Computed properties of Cu2BiS3 (P21/c)

The starting structure is that of Ag2BiO3 (Pc), with O replaced by S and Ag replaced by Cu.

GPAW relaxed the cell in PBEsol, with GPAW's PBE PAW data sets, plane waves to 550 eV, Gaussian smearing of 0.02 eV. A copy was also relaxed with the machine-learned potential PET-OMat-S.

Computing times, on virtual CPUs of a shared server
Method | k-points | One run
PBEsol (GPAW) | 4×3×2 | 5.5 min on 8 CPUs
PET-OMat-S | n/a | under 1 s on 1 CPU
One run is the wall time to compute the 24-atom cell from scratch, at fixed geometry with those k-points, plus any analysis of its bands, orbitals and charges, which differs between methods.

The formation energy's elemental references include the S8 molecule.

Formation energy (eV/atom): PBEsol gives −0.232, PET-OMat-S gives −0.213
Volume per atom (Å³): PBEsol gives 20.97, PET-OMat-S gives 22.11
Bulk modulus (GPa): PET-OMat-S gives 51

It has no band gap in PBEsol.

At 0 K, PET-OMat-S finds no imaginary vibration at the zone centre.

data_Cu2BiS3
_symmetry_space_group_name_H-M 'P21/c'
_symmetry_Int_Tables_number 14
_cell_length_a 6.812
_cell_length_b 6.583
_cell_length_c 12.844
_cell_angle_alpha 90
_cell_angle_beta 119.11
_cell_angle_gamma 90
loop_
_atom_site_label
_atom_site_fract_x
_atom_site_fract_y
_atom_site_fract_z
S1 0.2539 0.3726 0.1816
S2 0.0329 0.286 0.4147
S3 0.6716 0.2267 0.0811
Cu1 0.5 0 0.5
Cu2 0.0096 0.2849 0.2382
Cu3 0 0 0.5
Bi1 0.3522 0.0159 0.1055

Bi has 6 S at 2.69 to 2.93 Å.